Relaxed structures: SnGeSi2O8

One point defect at a time was put into SnGeSi2O8: O vacancy (next to 2 Si); Si vacancy; Ge vacancy. The perfect cell has 48 atoms. Its lattice was held, and the atoms relaxed.

A neutral O vacancy (next to 2 Si) in SnGeSi2O8 (P2/m), 48-atom cell, relaxed in r2SCAN:
47
Lattice="-4.3758 5.7125 -0.0345 -4.3758 -5.7125 -0.0345 -4.307 0 8.7732" pbc="T T T"
O -5.226 -4.294 0.85
O -5.242 -1.428 0.889
O -5.242 1.428 0.889
O -5.226 4.294 0.85
O -3.007 -2.818 1.274
O -2.98 0 1.284
O -3.007 2.818 1.274
O -7.269 0 1.363
Si -6.611 -1.564 1.994
Si -6.611 1.564 1.994
Si -2.171 -1.392 2.131
Si -2.171 1.392 2.131
O -10.103 0 2.82
O -5.758 -2.909 2.871
O -5.758 2.909 2.871
O -7.685 -1.433 3.374
O -3.414 -1.359 3.366
O -7.685 1.433 3.374
O -3.414 1.359 3.366
Sn -4.967 0 3.787
Sn -8.738 0 4.342
Sn -8.642 -2.927 4.396
Sn -8.642 2.927 4.396
O -9.639 -1.46 5.327
O -5.307 -1.369 5.338
O -5.307 1.369 5.338
O -9.639 1.46 5.327
O -7.281 -2.876 5.891
O -11.626 0 5.857
O -7.314 0 5.859
O -7.281 2.876 5.891
Si -10.891 -1.37 6.592
Si -6.484 -1.425 6.641
Si -10.891 1.37 6.592
Si -6.484 1.425 6.641
O -10.042 -2.864 7.425
O -10.042 2.864 7.425
O -10.01 0 7.46
O -5.695 0 7.471
O -7.775 -4.296 7.931
O -7.799 -1.434 7.894
O -7.799 1.434 7.894
O -7.775 4.296 7.931
Ge -8.695 -2.86 8.716
Ge -8.662 0 8.734
Ge -8.695 2.86 8.716
Ge -4.322 0 8.757

A neutral O vacancy (next to 2 Si) in SnGeSi2O8 (P2/m), 48-atom cell, relaxed in PBEsol:
47
Lattice="-4.3874 5.7326 -0.0333 -4.3874 -5.7326 -0.0333 -4.3211 0 8.7997" pbc="T T T"
O -5.239 -4.309 0.857
O -5.254 -1.432 0.897
O -5.254 1.432 0.897
O -5.239 4.309 0.857
O -3.013 -2.823 1.28
O -2.985 0 1.29
O -3.013 2.823 1.28
O -7.283 0 1.376
Si -6.629 -1.571 2.002
Si -6.629 1.571 2.002
Si -2.18 -1.398 2.137
Si -2.18 1.398 2.137
O -10.132 0 2.828
O -5.777 -2.919 2.88
O -5.777 2.919 2.88
O -7.7 -1.437 3.391
O -3.427 -1.358 3.378
O -7.7 1.437 3.391
O -3.427 1.358 3.378
Sn -4.997 0 3.79
Sn -8.665 -2.94 4.41
Sn -8.764 0 4.356
Sn -8.665 2.94 4.41
O -9.667 -1.467 5.342
O -9.667 1.467 5.342
O -5.321 -1.37 5.355
O -5.321 1.37 5.355
O -7.302 -2.887 5.913
O -11.657 0 5.876
O -7.335 0 5.88
O -7.302 2.887 5.913
Si -10.921 -1.374 6.615
Si -10.921 1.374 6.615
Si -6.505 -1.43 6.659
Si -6.505 1.43 6.659
O -10.074 -2.871 7.445
O -10.074 2.871 7.445
O -10.039 0 7.483
O -5.717 0 7.493
O -7.821 -1.44 7.917
O -7.821 1.44 7.917
O -7.796 -4.311 7.958
O -7.796 4.311 7.958
Ge -8.722 -2.87 8.742
Ge -8.722 2.87 8.742
Ge -8.686 0 8.761
Ge -4.337 0 8.785

A neutral O vacancy (next to 2 Si) in SnGeSi2O8 (P2/m), 48-atom cell, relaxed in r2SCAN+rVV10:
47
Lattice="-4.3643 5.7084 -0.0334 -4.3643 -5.7084 -0.0334 -4.2978 0 8.7546" pbc="T T T"
O -5.212 -4.29 0.851
O -5.229 -1.426 0.888
O -5.229 1.426 0.888
O -5.212 4.29 0.851
O -2.999 -2.815 1.273
O -2.973 0 1.28
O -2.999 2.815 1.273
O -7.255 0 1.357
Si -6.593 -1.56 1.992
Si -6.593 1.56 1.992
Si -2.164 -1.391 2.126
Si -2.164 1.391 2.126
O -10.074 0 2.816
O -5.74 -2.906 2.868
O -5.74 2.906 2.868
O -7.663 -1.43 3.369
O -3.402 -1.357 3.361
O -7.663 1.43 3.369
O -3.402 1.357 3.361
Sn -4.952 0 3.781
Sn -8.716 0 4.337
Sn -8.622 -2.924 4.386
Sn -8.622 2.924 4.386
O -9.619 -1.459 5.318
O -5.293 -1.367 5.329
O -5.293 1.367 5.329
O -9.619 1.459 5.318
O -11.605 0 5.839
O -7.298 0 5.848
O -7.266 -2.872 5.878
O -7.266 2.872 5.878
Si -10.869 -1.369 6.577
Si -6.468 -1.424 6.629
Si -10.869 1.369 6.577
Si -6.468 1.424 6.629
O -10.017 -2.862 7.412
O -9.988 0 7.443
O -10.017 2.862 7.412
O -5.681 0 7.459
O -7.756 -4.292 7.914
O -7.78 -1.433 7.877
O -7.78 1.433 7.877
O -7.756 4.292 7.914
Ge -8.674 -2.858 8.698
Ge -8.642 0 8.715
Ge -4.308 0 8.743
Ge -8.674 2.858 8.698

A neutral Si vacancy in SnGeSi2O8 (P2/m), 48-atom cell, spin-polarized, relaxed in r2SCAN:
47
Lattice="-4.3758 5.7125 -0.0345 -4.3758 -5.7125 -0.0345 -4.307 0 8.7732" pbc="T T T"
Ge -4.406 0.054 -0.009
Ge -4.406 2.802 -0.009
O -5.205 -4.284 0.83
O -5.275 -1.426 0.823
O -5.192 1.428 0.811
O -5.275 4.283 0.823
O -7.381 -0.278 1.127
O -3.005 -2.578 1.162
O -2.975 0.052 1.276
O -2.975 2.805 1.276
Si -6.549 -1.546 2.033
Si -2.173 -1.31 2.067
Si -2.177 1.428 2.089
O -5.769 -5.644 2.852
O -5.769 -2.924 2.852
O -5.732 -0.293 2.913
O -5.732 3.15 2.913
O -7.716 -1.43 3.348
O -3.34 -1.426 3.382
O -7.713 1.428 3.392
O -3.456 1.428 3.367
Sn -8.705 0.035 4.313
Sn -8.705 2.821 4.313
Sn -8.697 -2.844 4.387
Sn -4.321 -0.013 4.422
O -9.679 -1.396 5.325
O -5.343 1.428 5.337
O -5.303 -1.46 5.359
O -9.718 1.428 5.364
O -7.325 -2.852 5.887
O -7.301 -0.033 5.857
O -2.949 -0.005 5.922
O -7.301 2.89 5.857
Si -10.883 -1.423 6.618
Si -6.539 1.428 6.631
Si -6.507 -1.433 6.652
Si -10.876 1.428 6.651
O -10.05 -2.849 7.401
O -10.072 -0.015 7.426
O -5.674 -0.007 7.436
O -10.072 2.871 7.426
O -7.779 1.428 7.825
O -7.798 -4.284 7.903
O -7.806 -1.409 7.902
O -7.806 4.265 7.902
Ge -8.718 -2.854 8.709
Ge -4.342 -0.002 8.744

A neutral Si vacancy in SnGeSi2O8 (P2/m), 48-atom cell, spin-polarized, relaxed in PBEsol:
47
Lattice="-4.3874 5.7326 -0.0333 -4.3874 -5.7326 -0.0333 -4.3211 0 8.7997" pbc="T T T"
Ge -4.403 0.035 -0.018
Ge -4.403 2.831 -0.018
O -5.228 -4.299 0.823
O -5.286 -1.443 0.797
O -5.238 1.433 0.802
O -5.286 4.31 0.797
O -7.448 -0.281 1.22
O -3.061 -2.585 1.253
O -2.992 0.05 1.282
O -2.992 2.816 1.282
Si -6.57 -1.502 2.051
Si -2.183 -1.364 2.084
Si -2.184 1.433 2.094
O -5.779 -5.672 2.847
O -5.779 -2.926 2.847
O -5.719 -0.295 2.901
O -5.719 3.161 2.901
O -7.75 -1.462 3.385
O -3.363 -1.404 3.418
O -7.701 1.433 3.419
O -3.439 1.433 3.394
Sn -8.728 0.026 4.314
Sn -8.728 2.84 4.314
Sn -4.383 -0.005 4.405
Sn -4.383 2.872 4.405
O -5.306 -1.474 5.407
O -9.693 -1.393 5.374
O -9.733 1.433 5.376
O -5.352 1.433 5.375
O -7.349 -2.87 5.892
O -7.309 -0.021 5.869
O -2.962 0.004 5.925
O -7.309 2.887 5.869
Si -10.92 -1.43 6.637
Si -10.923 1.433 6.643
Si -6.532 -1.436 6.671
Si -6.534 1.433 6.671
O -10.077 -2.867 7.433
O -10.113 -0.005 7.452
O -5.69 0.001 7.467
O -10.113 2.871 7.452
O -7.801 -4.299 7.934
O -7.846 -1.403 7.876
O -7.81 1.433 7.85
O -7.846 4.269 7.876
Ge -13.083 -0.002 8.728
Ge -8.696 -2.864 8.761

A neutral Si vacancy in SnGeSi2O8 (P2/m), 48-atom cell, spin-polarized, relaxed in r2SCAN+rVV10:
47
Lattice="-4.3643 5.7084 -0.0334 -4.3643 -5.7084 -0.0334 -4.2978 0 8.7546" pbc="T T T"
Ge -4.397 0.054 -0.004
Ge -4.397 2.8 -0.004
O -5.194 -4.281 0.831
O -5.261 -1.426 0.823
O -5.186 1.427 0.819
O -5.261 4.28 0.823
O -7.359 -0.271 1.126
O -2.995 -2.583 1.16
O -2.969 0.05 1.273
O -2.969 2.804 1.273
Si -6.532 -1.541 2.03
Si -2.168 -1.314 2.063
Si -2.171 1.427 2.085
O -5.751 -5.643 2.847
O -5.751 -2.92 2.847
O -5.717 -0.283 2.905
O -5.717 3.137 2.905
O -7.695 -1.43 3.343
O -3.331 -1.424 3.376
O -7.685 1.427 3.375
O -3.443 1.427 3.361
Sn -8.68 0.036 4.302
Sn -8.68 2.819 4.302
Sn -8.678 -2.842 4.378
Sn -4.314 -0.012 4.411
O -5.293 -1.461 5.348
O -9.658 -1.394 5.314
O -5.335 1.427 5.326
O -9.693 1.427 5.35
O -7.287 -0.033 5.846
O -7.287 2.887 5.846
O -7.31 -2.851 5.875
O -2.946 -0.004 5.909
Si -10.856 -1.422 6.606
Si -6.492 -1.433 6.639
Si -10.849 1.427 6.638
Si -6.524 1.427 6.62
O -10.024 -2.848 7.388
O -10.045 -0.014 7.413
O -5.66 -0.007 7.421
O -10.045 2.868 7.413
O -7.763 1.427 7.813
O -7.779 -4.281 7.886
O -7.786 -1.408 7.887
O -7.786 4.262 7.887
Ge -8.695 -2.853 8.694
Ge -4.331 -0.001 8.727

A neutral Ge vacancy in SnGeSi2O8 (P2/m), 48-atom cell, spin-polarized, relaxed in r2SCAN:
{"group": "C2/m", "cell": {"a": 8.752, "b": 11.425, "c": 9.773, "beta": 115.7}, "sites": [["Ge", "2b", 0, 0.5, 0], ["Ge", "4g", 0, 0.2406, 0], ["O", "4i", 0.0036, 0, 0.3248], ["O", "4i", 0.0108, 0.5, 0.3319], ["O", "4i", 0.2275, 0.5, 0.1515], ["O", "4i", 0.2355, 0, 0.1579], ["O", "8j", 0.0064, 0.252, 0.3319], ["O", "8j", 0.0538, 0.3748, 0.9033], ["O", "8j", 0.0674, 0.1314, 0.9037], ["O", "8j", 0.1903, 0.1253, 0.611], ["O", "8j", 0.196, 0.3765, 0.6154], ["O", "8j", 0.229, 0.2477, 0.1533], ["Si", "8j", 0.1237, 0.3738, 0.7597], ["Si", "8j", 0.1324, 0.125, 0.7642], ["Sn", "4f", 0.25, 0.25, 0.5], ["Sn", "4i", 0.2458, 0, 0.4981]]}

A neutral Ge vacancy in SnGeSi2O8 (P2/m), 48-atom cell, spin-polarized, relaxed in PBEsol:
{"group": "C2/m", "cell": {"a": 8.775, "b": 11.465, "c": 9.803, "beta": 115.72}, "sites": [["Ge", "2b", 0, 0.5, 0], ["Ge", "4g", 0, 0.2401, 0], ["O", "4i", 0.0024, 0, 0.3282], ["O", "4i", 0.012, 0.5, 0.3327], ["O", "4i", 0.2293, 0.5, 0.1508], ["O", "4i", 0.2415, 0, 0.155], ["O", "8j", 0.0047, 0.2517, 0.3304], ["O", "8j", 0.0511, 0.3739, 0.9025], ["O", "8j", 0.0598, 0.1294, 0.899], ["O", "8j", 0.1924, 0.1256, 0.6125], ["O", "8j", 0.1943, 0.3756, 0.6137], ["O", "8j", 0.2296, 0.2469, 0.1515], ["Si", "8j", 0.1288, 0.3771, 0.7629], ["Si", "8j", 0.1317, 0.1255, 0.7635], ["Sn", "4f", 0.25, 0.25, 0.5], ["Sn", "4i", 0.2452, 0, 0.4972]]}

A neutral Ge vacancy in SnGeSi2O8 (P2/m), 48-atom cell, spin-polarized, relaxed in r2SCAN+rVV10:
{"group": "C2/m", "cell": {"a": 8.729, "b": 11.417, "c": 9.753, "beta": 115.71}, "sites": [["Ge", "2b", 0, 0.5, 0], ["Ge", "4g", 0, 0.2406, 0], ["O", "4i", 0.0041, 0, 0.3247], ["O", "4i", 0.0105, 0.5, 0.3313], ["O", "4i", 0.2271, 0.5, 0.1517], ["O", "4i", 0.2342, 0, 0.1576], ["O", "8j", 0.0067, 0.2518, 0.3315], ["O", "8j", 0.0541, 0.3747, 0.9035], ["O", "8j", 0.0683, 0.1309, 0.9047], ["O", "8j", 0.1899, 0.1252, 0.6108], ["O", "8j", 0.1954, 0.3764, 0.6151], ["O", "8j", 0.2287, 0.2479, 0.1534], ["Si", "8j", 0.1242, 0.3737, 0.7602], ["Si", "8j", 0.1323, 0.1249, 0.7642], ["Sn", "4f", 0.25, 0.25, 0.5], ["Sn", "4i", 0.2462, 0, 0.4982]]}
